Relaxed structures: CdHg2SSe2

In CdHg2SSe2, a fraction x of the Cd atoms was replaced by Zn. Every composition used one cell of 12 atoms with 2 of these sites, and the atoms and the lattice relaxed.

CdHg2SSe2 (Cmc21), relaxed in PBEsol (VASP):
{"group": "Cmc2_1", "cell": {"a": 12.807, "b": 7.396, "c": 6.982}, "sites": [["Cd", "4a", 0, 0.3433, 0.4823], ["Hg", "8b", 0.1619, 0.1732, 0.0001], ["S", "4a", 0, 0.3398, 0.1195], ["Se", "8b", 0.1639, 0.1682, 0.6182]]}

CdHg2SSe2 (Cmc21), relaxed in N12 (VASP):
{"group": "Cmc2_1", "cell": {"a": 12.863, "b": 7.427, "c": 7.013}, "sites": [["Cd", "4a", 0, 0.3449, 0.4838], ["Hg", "8b", 0.1616, 0.173, 0.9989], ["S", "4a", 0, 0.34, 0.1218], ["Se", "8b", 0.1637, 0.1688, 0.6174]]}

ZnCdHg4S2Se4 (Cm), relaxed in N12 (VASP):
{"group": "Cm", "cell": {"a": 7.322, "b": 12.699, "c": 6.908, "beta": 90.13}, "sites": [["Cd", "2a", 0.3519, 0, 0.0174], ["Hg", "4b", 0.1739, 0.1623, 0.4986], ["Hg", "4b", 0.3237, 0.3411, 0.0022], ["S", "2a", 0.1595, 0.5, 0.8538], ["S", "2a", 0.3593, 0, 0.385], ["Se", "4b", 0.1688, 0.1634, 0.8858], ["Se", "4b", 0.3217, 0.3458, 0.3886], ["Zn", "2a", 0.153, 0.5, 0.5168]]}

ZnHg2SSe2 (Cmc21), relaxed in N12 (VASP):
{"group": "Cmc2_1", "cell": {"a": 12.552, "b": 7.223, "c": 6.786}, "sites": [["Hg", "8b", 0.1591, 0.1765, 0.9996], ["S", "4a", 0, 0.3598, 0.8607], ["Se", "8b", 0.1545, 0.1789, 0.393], ["Zn", "4a", 0, 0.3531, 0.5157]]}
